Hexagonal Pb6Se5S from first principles

Pb6Se5S was built from PbS (P63/mmc) by replacing 83.3% of the S by Se in an ordered pattern.

Method
r2SCAN: meta-GGA DFT (VASP), gave the structure
HSE06: hybrid DFT (VASP), relaxed for itself
PBEsol: plane-wave DFT (VASP), relaxed for itself

Computing times, on virtual CPUs of a shared AMD EPYC server
Method | k-points | One run
r2SCAN (VASP) | 4×4×4 | 3.9 min on 2 CPUs
PBEsol (VASP) | 4×4×4 | 3.4 min on 1 CPU
mBJ (VASP) | 4×4×4 | 4 min on 1 CPU
HSE06 (VASP) | 2×2×2 | 2.6 min on 16 CPUs
r2SCAN0 (VASP) | 2×2×2 | 3.3 min on 16 CPUs
One run is the wall time to compute the 12-atom cell from scratch, at fixed geometry with those k-points, plus any analysis of its bands, orbitals and charges, which differs between methods. Semilocal runs correct the energies, forces and stresses of HSE06 (VASP) and r2SCAN0 (VASP) for a coarse k-mesh, and a single run's time leaves them out.

Spin-orbit coupling is left out of the properties listed below, though the crystal holds Pb. The formation energy's elemental references include the S8 molecule. The HSE06 k-mesh is coarse, which can put its gap about 0.05 eV off.

Properties
Property | r2SCAN | HSE06 | PBEsol
Band gap (eV) | 0.16 | 0.20 | 0.00
Formation energy (eV/atom) | −0.622 | −0.543 | −0.486
Volume per atom (Å³) | 29.39 | 29.28 | 28.30
Bulk modulus (GPa) | 51 | n/a | 53
Shear modulus (GPa) | 25 | n/a | 24
Debye temperature from elasticity (K) | 191 | n/a | 186

The r2SCAN gap is so narrow that the bands may be crossed or inverted. mBJ in the program VASP disagrees on the band gap, giving 0.49 eV.

Stability
The polar vibrations of monochalcogenides of Ge, Sn or Pb are sensitive to the pseudopotential, the basis and, with a narrow gap or none, the k-mesh. Under one functional, two programs can differ on them by tens of cm⁻¹, and even on whether the cell is stable, so a difference between methods needn't come from the functional. At 0 K, PBEsol finds no imaginary vibration at the zone centre, though the machine-learned potential MACE-MPA-0 finds it unstable, with imaginary vibration at the zone centre (down to 29i cm⁻¹).

Structure
{"space_group": "P-62m (No. 189)", "abc_angstrom": [7.359, 7.359, 7.52], "angles": [90, 90, 120], "sites": [["Se", "2c", 0.3333, 0.6667, 0], ["S", "1a", 0, 0, 0], ["Se", "3g", 0, 0.3379, 0.5], ["Pb", "6i", 0, 0.6736, 0.2474]]}

Pb has 1 S at 3.04 and 5 Se at 3.10 to 3.12 Å.